Computed properties of Na6H4ClF (C2/m)

Na6H4ClF was derived from K3H2F (P-3m1) by replacing 50% of the F by Cl in an ordered pattern, then replacing K by Na.

Our DFT code relaxed the cell in HSE06, with our DFT code's soft PAW datasets, plane waves to 420 eV, Gaussian smearing of 0.02 eV. That geometry also served for G0W0@r2SCAN (VASP). A copy was also relaxed with r2SCAN (our DFT code) and the machine-learned potential PET-MAD-S 1.6.

Computing times, on virtual CPUs of a shared AMD EPYC server
Method | k-points | One run
HSE06 (our DFT code) | 7×4×7 | 80 s on 4 CPUs
r2SCAN (our DFT code) | 7×4×7 | 56 s on 1 CPU
r2SCAN+D3(BJ) (our DFT code) | 7×4×7 | 30 s on 1 CPU
DSH (our DFT code) | 4×2×4 | 85 s on 1 CPU
G0W0@r2SCAN (VASP) | 3×2×3 | not given
evGW0@r2SCAN (VASP) | 3×2×3 | not given
PET-MAD-S 1.6 | n/a | under 1 s on 1 CPU
One run is the wall time to compute the 12-atom cell from scratch, at fixed geometry with those k-points, plus any analysis of its bands, orbitals and charges, which differs between methods. One run of DSH (our DFT code) leaves out the run for its permittivity.

The G0W0@r2SCAN gap is rough, as its basis and k-mesh aren't fully converged.

Band gap (eV): HSE06 gives 4.88, G0W0@r2SCAN gives 6.59, r2SCAN gives 4.36
Formation energy (eV/atom): HSE06 gives −0.904, r2SCAN gives −0.991, PET-MAD-S 1.6 gives −0.988
Volume per atom (Å³): HSE06 gives 15.37, r2SCAN gives 15.15, PET-MAD-S 1.6 gives 15.19
Bulk modulus (GPa): PET-MAD-S 1.6 gives 23
Harmonic-mean electron mass (m_e): HSE06 gives 0.501, r2SCAN gives 0.514
Shear modulus (GPa): PET-MAD-S 1.6 gives 18
Debye temperature from elasticity (K): PET-MAD-S 1.6 gives 417

In HSE06 the gap is indirect. The self-consistent evGW0@r2SCAN in the program VASP gives a band gap of 7.02 eV.

At 0 K, PBEsol in our DFT code finds no imaginary vibration at the zone centre.

The crystal is monoclinic, C2/m (No. 12), with a = 18.147 Å, b = 3.510 Å, c = 6.144 Å, β = 109.5°. Its sites are H 4i (0.1697, 0, 0.830), 4i (0.3298, 0, 0.656); Cl 2a (0, 0, 0); F 2d (0, 1/2, 1/2); Na 4i (0.2459, 0, 0.259), 4i (0.0844, 0, 0.442), 4i (0.4066, 0, 0.103).